Relaxed structures: Ge3S2Se

In Ge3S2Se, one S atom in 8 (site 2 of 2) was replaced by P, Cl or Te. All runs used one cell of 24 atoms, in which the atoms and the lattice relaxed.

Ge3S2Se (P21/m), relaxed in rVV10 (our DFT code):
{"group": "P2_1/m", "cell": {"a": 6.03, "b": 3.794, "c": 12.174, "beta": 98.9}, "sites": [["Ge", "2e", 0.1323, 0.75, 0.1572], ["Ge", "2e", 0.25, 0.75, 0.4958], ["Ge", "2e", 0.3422, 0.75, 0.8359], ["S", "2e", 0.0561, 0.25, 0.3843], ["S", "2e", 0.2664, 0.25, 0.0491], ["Se", "2e", 0.4684, 0.25, 0.712]]}

Ge3S2Se (P21/m), relaxed in optB88-vdW (CP2K):
{"group": "P2_1/m", "cell": {"a": 6.076, "b": 3.79, "c": 12.222, "beta": 98.9}, "sites": [["Ge", "2e", 0.1339, 0.75, 0.1573], ["Ge", "2e", 0.2493, 0.75, 0.4951], ["Ge", "2e", 0.3434, 0.75, 0.8365], ["S", "2e", 0.0543, 0.25, 0.3843], ["S", "2e", 0.2671, 0.25, 0.0488], ["Se", "2e", 0.4697, 0.25, 0.7132]]}

P substituting for S (site 2 of 2) in Ge3S2Se (P21/m), 1 in 8, relaxed in r2SCAN+rVV10 (our DFT code):
24
Lattice="-5.6344 3.6234 -0.0322 -5.6344 -3.6234 -0.0322 3.6603 0 12.7391" pbc="T T T"
S -4.219 -2.69 0.59
S -4.219 0.879 0.59
Ge -5.513 2.718 1.572
Ge -5.281 -0.906 1.828
Ge -7.922 0.873 2.131
Ge -2.287 0.939 2.164
Se -3.27 2.718 3.54
Se -3.297 -0.906 3.562
S -6.129 0.909 4.953
S -0.495 0.903 4.985
Ge -5.044 -0.906 6.135
Ge -5.04 2.718 6.133
Ge -2.379 -2.738 6.606
Ge -2.379 0.926 6.606
S -6.986 -0.906 7.756
P -1.269 -0.906 7.757
Se -4.279 -2.724 9.187
Se -4.279 0.913 9.187
Ge -0.275 -0.906 9.99
Ge -5.353 -0.906 10.555
Ge -2.339 -2.761 10.963
Ge -2.339 0.95 10.963
S -3.4 -0.906 12.106
S -3.311 2.718 12.237

P substituting for S (site 2 of 2) in Ge3S2Se (P21/m), 1 in 8, relaxed in rVV10 (our DFT code):
24
Lattice="-5.8705 3.7137 -0.0279 -5.8705 -3.7137 -0.0279 3.804 0 12.719" pbc="T T T"
S -4.359 -2.763 0.595
S -4.359 0.906 0.595
Ge -5.624 2.785 1.64
Ge -5.436 -0.928 1.862
Ge -8.244 0.893 2.16
Ge -2.373 0.963 2.188
Se -3.408 -0.928 3.623
Se -3.399 2.785 3.597
S -6.386 0.923 4.894
S -0.515 0.934 4.922
Ge -5.329 2.785 6.124
Ge -5.315 -0.928 6.152
Ge -8.337 0.905 6.534
Ge -2.467 0.952 6.562
S -7.318 -0.928 7.779
P -1.374 -0.928 7.763
Se -4.492 -2.788 9.108
Se -4.492 0.931 9.108
Ge -0.238 -0.928 9.994
Ge -5.582 -0.928 10.528
Ge -2.512 -2.833 10.926
Ge -2.512 0.976 10.926
S -3.58 -0.928 12.114
S -3.462 2.785 12.237

P substituting for S (site 2 of 2) in Ge3S2Se (P21/m), 1 in 8, relaxed in optB88-vdW (CP2K):
24
Lattice="-5.9548 3.718 -0.0366 -5.9548 -3.718 -0.0366 3.879 0 12.6193" pbc="T T T"
S -4.425 -2.767 0.564
S -4.425 0.908 0.564
Ge -5.637 2.788 1.672
Ge -5.484 -0.929 1.858
Ge -8.362 0.898 2.08
Ge -2.407 0.961 2.117
Se -3.422 2.788 3.541
Se -3.429 -0.929 3.574
S -6.463 0.921 4.832
S -0.508 0.938 4.869
Ge -5.387 -0.929 6.1
Ge -5.41 2.788 6.071
Ge -8.422 0.909 6.468
Ge -2.467 0.95 6.504
S -7.409 -0.929 7.716
P -1.375 -0.929 7.716
Se -4.579 -2.789 9.027
Se -4.579 0.93 9.027
Ge -0.205 -0.929 9.974
Ge -5.652 -0.929 10.476
Ge -2.579 -2.846 10.804
Ge -2.579 0.987 10.804
S -3.617 -0.929 12.021
S -3.502 2.788 12.137

Cl substituting for S (site 2 of 2) in Ge3S2Se (P21/m), 1 in 8, relaxed in r2SCAN+rVV10 (our DFT code):
24
Lattice="-5.8927 3.6585 0.0304 -5.8927 -3.6585 0.0304 3.6963 0 12.2827" pbc="T T T"
S -4.447 -2.732 0.746
S -4.447 0.902 0.746
Ge -5.98 2.744 1.545
Ge -5.49 -0.915 1.984
Ge -8.353 0.929 2.117
Ge -2.46 0.901 2.087
Se -3.396 -0.915 3.577
Se -3.327 2.744 3.972
S -6.31 0.937 4.796
S -0.418 0.892 4.765
Ge -2.514 1.05 5.926
Ge -5.185 2.744 5.89
Ge -8.406 0.779 5.956
Ge -5.396 -0.915 6.196
S -7.546 -0.915 7.418
Cl -1.612 -0.915 7.855
Se -4.687 -2.749 8.902
Se -4.687 0.92 8.902
Ge -0.221 -0.915 9.923
Ge -5.667 -0.915 10.369
Ge -2.627 -2.747 10.458
Ge -2.627 0.918 10.458
S -3.605 -0.915 11.75
S -3.556 2.744 11.815

Cl substituting for S (site 2 of 2) in Ge3S2Se (P21/m), 1 in 8, relaxed in rVV10 (our DFT code):
24
Lattice="-6.1485 3.807 -0.0576 -6.1485 -3.807 -0.0576 4.0385 0 11.9609" pbc="T T T"
S -4.662 -2.855 0.564
S -4.662 0.951 0.564
Ge -6.009 2.855 1.505
Ge -5.711 -0.952 1.868
Ge -8.729 0.927 1.876
Ge -2.581 0.977 1.934
Se -3.494 -0.952 3.429
Se -3.434 2.855 3.682
S -6.528 0.954 4.5
S -0.379 0.949 4.558
Ge -5.427 2.855 5.625
Ge -8.641 0.826 5.753
Ge -2.493 1.078 5.81
Ge -5.566 -0.952 5.922
S -7.758 -0.952 7.216
Cl -1.631 -0.952 7.56
Se -4.768 -2.871 8.483
Se -4.768 0.967 8.483
Ge 0.187 -0.952 9.858
Ge -5.775 -0.952 9.969
Ge -2.619 -2.845 10.055
Ge -2.619 0.941 10.055
S -3.627 -0.952 11.358
S -3.558 2.855 11.461

Cl substituting for S (site 2 of 2) in Ge3S2Se (P21/m), 1 in 8, relaxed in optB88-vdW (CP2K) (doubtful: it relaxed to a cell whose proportions differ from the given one's by over 8%):
24
Lattice="-6.1939 3.8033 -0.074 -6.1939 -3.8033 -0.074 4.1011 0 11.9805" pbc="T T T"
S -4.683 -2.851 0.543
S -4.683 0.949 0.543
Ge -5.995 2.852 1.521
Ge -8.791 0.931 1.843
Ge -5.749 -0.951 1.854
Ge -2.597 0.971 1.917
Se -3.524 -0.951 3.406
Se -3.465 2.852 3.667
S -0.388 0.949 4.547
S -6.582 0.953 4.473
Ge -5.463 2.852 5.596
Ge -8.697 0.84 5.74
Ge -2.503 1.061 5.814
Ge -5.611 -0.951 5.899
S -7.806 -0.951 7.192
Cl -1.637 -0.951 7.522
Se -4.784 0.972 8.498
Se 1.41 0.929 8.572
Ge -2.613 -2.836 10.038
Ge -5.788 -0.951 9.976
Ge 0.284 -0.951 9.956
Ge -2.613 0.934 10.038
S -3.621 -0.951 11.358
S -3.542 2.852 11.479

Te substituting for S (site 2 of 2) in Ge3S2Se (P21/m), 1 in 8, relaxed in r2SCAN+rVV10 (our DFT code):
24
Lattice="-5.8235 3.7047 -0.0826 -5.8235 -3.7047 -0.0826 3.8741 0 12.5028" pbc="T T T"
S -4.372 -2.782 0.603
S -4.372 0.93 0.603
Ge -5.398 -0.926 1.846
Ge -5.414 2.779 1.819
Ge -8.155 0.931 1.934
Ge -2.332 0.921 2.017
Se -3.338 2.779 3.445
Se -3.32 -0.926 3.455
S -6.261 0.916 4.687
S -0.438 0.936 4.77
Ge -5.181 2.779 5.87
Ge -5.299 -0.926 5.989
Ge -8.312 0.833 6.085
Ge -2.488 1.02 6.167
S -7.351 -0.926 7.402
Te -1.508 -0.926 7.802
Se -4.442 -2.794 8.956
Se -4.442 0.942 8.956
Ge -5.426 -0.926 10.373
Ge 0.34 -0.926 10.451
Ge -2.395 -2.805 10.557
Ge -2.395 0.953 10.557
S -3.369 -0.926 11.791
S -3.432 2.779 11.835

Te substituting for S (site 2 of 2) in Ge3S2Se (P21/m), 1 in 8, relaxed in rVV10 (our DFT code):
24
Lattice="-6.0786 3.837 -0.0922 -6.0786 -3.837 -0.0922 4.0682 0 12.2235" pbc="T T T"
S -4.576 -2.878 0.547
S -4.576 0.959 0.547
Ge -8.525 0.969 1.807
Ge -5.598 2.878 1.81
Ge -5.578 -0.959 1.863
Ge -2.446 0.95 1.899
Se -3.411 -0.959 3.42
Se -3.423 2.878 3.391
S -6.488 0.95 4.54
S -0.409 0.968 4.632
Ge -5.438 2.878 5.78
Ge -5.538 -0.959 5.901
Ge -8.625 0.845 5.897
Ge -2.546 1.073 5.989
S -7.661 -0.959 7.283
Te -1.604 -0.959 7.668
Se -4.657 0.98 8.673
Se 1.421 0.938 8.765
Ge -5.644 -0.959 10.131
Ge -2.538 -2.899 10.267
Ge 0.404 -0.959 10.257
Ge -2.538 0.98 10.267
S -3.522 -0.959 11.539
S -3.554 2.878 11.599

Te substituting for S (site 2 of 2) in Ge3S2Se (P21/m), 1 in 8, relaxed in optB88-vdW (CP2K):
24
Lattice="-6.1206 3.8289 -0.0934 -6.1206 -3.8289 -0.0934 4.0976 0 12.3151" pbc="T T T"
S -4.599 -2.871 0.546
S -4.599 0.957 0.546
Ge -8.586 0.965 1.822
Ge -5.622 2.872 1.824
Ge -5.609 -0.957 1.868
Ge -2.465 0.95 1.915
Se -3.445 -0.957 3.425
Se -3.455 2.872 3.398
S -6.547 0.946 4.567
S -0.427 0.968 4.66
Ge -5.483 2.872 5.813
Ge -5.583 -0.957 5.924
Ge -8.684 0.847 5.947
Ge -2.564 1.068 6.041
S -7.702 -0.957 7.328
Te -1.6 -0.957 7.708
Se -4.678 0.979 8.761
Se 1.442 0.936 8.855
Ge -5.679 -0.957 10.21
Ge -2.56 -2.895 10.356
Ge 0.419 -0.957 10.351
Ge -2.56 0.981 10.356
S -3.552 -0.957 11.628
S -3.585 2.872 11.69
